Computed properties of Ag3Cu3SnGe (Pmm2)

Ag3Cu3SnGe was derived from Ag3Cu3SnSb (Pmm2; itself made from Ag3Sn by substitution) by replacing Sb by Ge.

We optimised the atoms and lattice with plane-wave PBEsol in GPAW, keeping the symmetry. For comparison we relaxed it with the machine-learned potential PET-OMat-S and PBE (VASP).

Computing times, on virtual CPUs of a shared server
Method | k-points | One run
PBEsol (GPAW) | 9×7×8 | 2 min on 6 CPUs
PBE (VASP) | 9×7×8 | not given
PET-OMat-S | n/a | under 1 s on 1 CPU
One run is the wall time to compute the 8-atom cell from scratch, at fixed geometry with those k-points, plus any analysis of its bands, orbitals and charges, which differs between methods.

The density of states is a broadened average over interpolated bands, and can be 20% or more from the value at the Fermi level itself.

The crystal is orthorhombic (Pmm2). Its primitive cell in POSCAR format:
Ag3Cu3SnGe
1.0
4.3914 0 0
0 5.8772 0
0 0 4.7908
Cu Ag Sn Ge
3 3 1 1
Direct
0.5 0 0.649
0.5 0.2184 0.1729
0.5 0.7816 0.1729
0 0.5 0.3139
0 0.2346 0.8357
0 0.7654 0.8357
0.5 0.5 0.688
0 0 0.3317

At 0 K, PET-OMat-S finds it unstable, with imaginary vibration in a supercell of 64 atoms (down to 35i cm⁻¹). In PBEsol it is unstable against its elements.

Property | Method and value
Formation energy (eV/atom) | PBEsol gives 0.051, PET-OMat-S gives 0.080, PBE gives 0.077
Volume per atom (Å³) | PBEsol gives 15.46, PET-OMat-S gives 16.33, PBE gives 16.41
Bulk modulus (GPa) | PET-OMat-S gives 89
Density of states at E_F (states/eV per atom) | PBEsol gives 0.26, PBE gives 0.27

It has no band gap in PBEsol.